Relaxed structures: WO3

Hydrostatic pressure was applied to WO3. The atoms and the lattice relaxed at each pressure.

WO3 (P21/c), at 5 GPa, relaxed in r2SCAN (doubtful: two programs disagree under PBEsol):
{"group": "P2_1/c", "cell": {"a": 7.264, "b": 7.224, "c": 10.153, "beta": 133.22}, "sites": [["O", "4e", 0.0186, 0.7434, 0.3105], ["O", "4e", 0.1925, 0.5514, 0.6957], ["O", "4e", 0.2049, 0.5519, 0.1974], ["O", "4e", 0.293, 0.0552, 0.9906], ["O", "4e", 0.3059, 0.0476, 0.505], ["O", "4e", 0.4759, 0.2458, 0.7878], ["W", "4e", 0.0177, 0.5075, 0.7851], ["W", "4e", 0.4513, 0.0148, 0.2185]]}

WO3 (P21/c), at 5 GPa, relaxed in PBEsol (doubtful: two programs disagree under PBEsol):
{"group": "P2_1/c", "cell": {"a": 7.266, "b": 7.236, "c": 10.152, "beta": 133.3}, "sites": [["O", "4e", 0.0166, 0.743, 0.3095], ["O", "4e", 0.1938, 0.5518, 0.6975], ["O", "4e", 0.207, 0.5522, 0.1995], ["O", "4e", 0.2911, 0.0539, 0.9901], ["O", "4e", 0.3053, 0.0468, 0.5056], ["O", "4e", 0.4762, 0.246, 0.7876], ["W", "4e", 0.0166, 0.5085, 0.7829], ["W", "4e", 0.4548, 0.0128, 0.2205]]}

WO3 (P21/c), at 5 GPa, relaxed in HSE06 (doubtful):
{"group": "P2_1/c", "cell": {"a": 7.318, "b": 7.265, "c": 10.303, "beta": 133.5}, "sites": [["O", "4e", 0.0118, 0.7444, 0.2999], ["O", "4e", 0.2004, 0.5441, 0.7041], ["O", "4e", 0.2113, 0.5455, 0.2053], ["O", "4e", 0.2856, 0.0468, 0.9921], ["O", "4e", 0.2978, 0.0395, 0.5055], ["O", "4e", 0.4799, 0.2455, 0.7824], ["W", "4e", 0.0166, 0.5082, 0.7847], ["W", "4e", 0.4505, 0.0152, 0.2185]]}

WO3 (P21/c), at 5 GPa, relaxed in HISS+SOC:
{"group": "P2_1/c", "cell": {"a": 7.291, "b": 7.228, "c": 10.261, "beta": 133.54}, "sites": [["O", "4e", 0.0113, 0.745, 0.299], ["O", "4e", 0.2012, 0.5432, 0.705], ["O", "4e", 0.2124, 0.5451, 0.2062], ["O", "4e", 0.2844, 0.0454, 0.992], ["O", "4e", 0.2972, 0.0392, 0.5056], ["O", "4e", 0.4806, 0.246, 0.7821], ["W", "4e", 0.0161, 0.5071, 0.7843], ["W", "4e", 0.4506, 0.0132, 0.2185]]}
